Crystal record: Li2SbAsO6 (R3)

This crystal was built from LiAsO3 (R-3) by replacing 50% of the As by Sb in an ordered pattern.

VASP relaxed the cell in r2SCAN, with PBE PAW potentials (Li_sv, O, As, Sb), a 520 eV cutoff, Gaussian smearing of 0.02 eV. That geometry also served for the hybrid PBE0@PBE (GPAW). A copy was also relaxed with PBEsol (VASP) and the machine-learned potential SevenNet-l3i5.

Computing times, on virtual CPUs of a shared Intel Xeon server
Method | k-points | One run
r2SCAN (VASP) | 7×7×7 | not given
PBEsol (VASP) | 7×7×7 | not given
mBJ (VASP) | 7×7×7 | not given
PBE0@PBE (GPAW) | 4×4×4 | 3.1 min on 4 CPUs
SevenNet-l3i5 | n/a | under 1 s on 1 CPU
One run is the wall time to compute the 10-atom cell from scratch, at fixed geometry with those k-points, plus any analysis of its bands, orbitals and charges, which differs between methods.

The crystal is trigonal (R3). Its primitive cell in POSCAR format:
Li2SbAsO6
1.0
0 2.8994 -4.7346
2.5109 -1.4497 -4.7346
-2.5109 -1.4497 -4.7346
Li O Sb As
2 6 1 1
Direct
0.8709 0.8709 0.8709
0.1365 0.1365 0.1365
0.4415 0.0836 0.6971
0.6971 0.4415 0.0836
0.9567 0.2721 0.5444
0.5444 0.9567 0.2721
0.2721 0.5444 0.9567
0.0836 0.6971 0.4415
0.658 0.658 0.658
0.3392 0.3392 0.3392

Sb has 6 O at 1.97 to 2.00 Å; As has 6 O at 1.83 to 1.88 Å.

Property | r2SCAN | PBE0@PBE | PBEsol | SevenNet-l3i5
Band gap (eV) | 4.01 | 5.92 | 3.18 | n/a
Formation energy (eV/atom) | −1.827 | n/a | −1.728 | −1.621
Volume per atom (Å³) | 10.34 | n/a | 10.50 | 10.89
Bulk modulus (GPa) | n/a | n/a | n/a | 78
Harmonic-mean electron mass (m_e) | 0.488 | n/a | 0.458 | n/a

In r2SCAN the gap is indirect; the valence edge is mainly O p. mBJ in the program VASP disagrees on the harmonic-mean electron mass, giving 0.613 m_e.

At 0 K, SevenNet-l3i5 finds no imaginary vibration in a supercell of 80 atoms. Its r2SCAN energy of mixing from LiAsO3 and LiSbO3 in the R-3 structure is +11 meV/atom.